Relaxed structures: Cr2N

In Cr2N, every Cr atom was replaced by Mn, Mo or W. Each began in the structure of Cr2N, and the atoms and the lattice relaxed within its symmetry.

Cr2N (P-31m), relaxed in r2SCAN (our DFT code):
{"group": "P-31m", "cell": {"a": 4.741, "c": 4.378}, "sites": [["Cr", "6k", 0, 0.3257, 0.253], ["N", "1a", 0, 0, 0], ["N", "2d", "1/3", "2/3", 0.5]]}

Cr2N (P-31m), relaxed in r2SCAN+rVV10 (our DFT code):
{"group": "P-31m", "cell": {"a": 4.733, "c": 4.369}, "sites": [["Cr", "6k", 0, 0.3261, 0.2526], ["N", "1a", 0, 0, 0], ["N", "2d", "1/3", "2/3", 0.5]]}

Cr2N (P-31m), relaxed in OFR2 (VASP):
{"group": "P-31m", "cell": {"a": 4.746, "c": 4.376}, "sites": [["Cr", "6k", 0, 0.3265, 0.2523], ["N", "1a", 0, 0, 0], ["N", "2d", "1/3", "2/3", 0.5]]}

Cr2N (P-31m), relaxed in HSE06 (our DFT code):
{"group": "P-31m", "cell": {"a": 4.723, "c": 4.298}, "sites": [["Cr", "6k", 0, 0.3236, 0.2554], ["N", "1a", 0, 0, 0], ["N", "2d", "1/3", "2/3", 0.5]]}

Mn2N (P-31m), spin-polarized, relaxed in r2SCAN+rVV10 (our DFT code):
{"group": "P-31m", "cell": {"a": 4.853, "c": 4.358}, "sites": [["Mn", "6k", 0, 0.3367, 0.2448], ["N", "1a", 0, 0, 0], ["N", "2d", "1/3", "2/3", 0.5]]}

Mn2N (P-31m), spin-polarized, relaxed in OFR2 (VASP):
{"group": "P-31m", "cell": {"a": 4.8, "c": 4.34}, "sites": [["Mn", "6k", 0, 0.3384, 0.2435], ["N", "1a", 0, 0, 0], ["N", "2d", "1/3", "2/3", 0.5]]}

Mn2N (P-31m), spin-polarized, relaxed in HSE06 (our DFT code) (doubtful):
{"group": "P-31m", "cell": {"a": 5.266, "c": 5.042}, "sites": [["Mn", "6k", 0, 0.3276, 0.255], ["N", "1a", 0, 0, 0], ["N", "2d", "1/3", "2/3", 0.5]]}

Mo2N (P-31m), relaxed in r2SCAN (our DFT code):
{"group": "P-31m", "cell": {"a": 5.129, "c": 4.815}, "sites": [["Mo", "6k", 0, 0.3241, 0.2515], ["N", "1a", 0, 0, 0], ["N", "2d", "1/3", "2/3", 0.5]]}

Mo2N (P-31m), relaxed in r2SCAN+rVV10 (our DFT code):
{"group": "P-31m", "cell": {"a": 5.117, "c": 4.809}, "sites": [["Mo", "6k", 0, 0.3245, 0.2511], ["N", "1a", 0, 0, 0], ["N", "2d", "1/3", "2/3", 0.5]]}

Mo2N (P-31m), relaxed in OFR2 (VASP):
{"group": "P-31m", "cell": {"a": 5.121, "c": 4.802}, "sites": [["Mo", "6k", 0, 0.3247, 0.2513], ["N", "1a", 0, 0, 0], ["N", "2d", "1/3", "2/3", 0.5]]}

W2N (P-31m), relaxed in r2SCAN (our DFT code):
{"group": "P-31m", "cell": {"a": 5.151, "c": 4.8}, "sites": [["N", "1a", 0, 0, 0], ["N", "2d", "1/3", "2/3", 0.5], ["W", "6k", 0, 0.324, 0.2493]]}

W2N (P-31m), relaxed in r2SCAN+rVV10 (our DFT code):
{"group": "P-31m", "cell": {"a": 5.138, "c": 4.795}, "sites": [["N", "1a", 0, 0, 0], ["N", "2d", "1/3", "2/3", 0.5], ["W", "6k", 0, 0.3244, 0.249]]}

W2N (P-31m), relaxed in OFR2 (VASP):
{"group": "P-31m", "cell": {"a": 5.149, "c": 4.797}, "sites": [["N", "1a", 0, 0, 0], ["N", "2d", "1/3", "2/3", 0.5], ["W", "6k", 0, 0.3247, 0.2489]]}

W2N (P-31m), held on the lattice of Cr2N, relaxed in r2SCAN (our DFT code):
{"group": "P-31m", "cell": {"a": 4.741, "c": 4.378}, "sites": [["N", "1a", 0, 0, 0], ["N", "2d", "1/3", "2/3", 0.5], ["W", "6k", 0, 0.3305, 0.245]]}

W2N (P-31m), held on the lattice of Cr2N, relaxed in PBEsol (our DFT code):
{"group": "P-31m", "cell": {"a": 4.719, "c": 4.358}, "sites": [["N", "1a", 0, 0, 0], ["N", "2d", "1/3", "2/3", 0.5], ["W", "6k", 0, 0.3311, 0.245]]}

W2N (P-31m), held on the lattice of Cr2N, relaxed in r2SCAN+rVV10 (our DFT code):
{"group": "P-31m", "cell": {"a": 4.733, "c": 4.369}, "sites": [["N", "1a", 0, 0, 0], ["N", "2d", "1/3", "2/3", 0.5], ["W", "6k", 0, 0.3307, 0.2449]]}

W2N (P-31m), held on the lattice of Cr2N, relaxed in OFR2 (VASP):
{"group": "P-31m", "cell": {"a": 4.745, "c": 4.376}, "sites": [["N", "1a", 0, 0, 0], ["N", "2d", "1/3", "2/3", 0.5], ["W", "6k", 0, 0.3311, 0.2445]]}
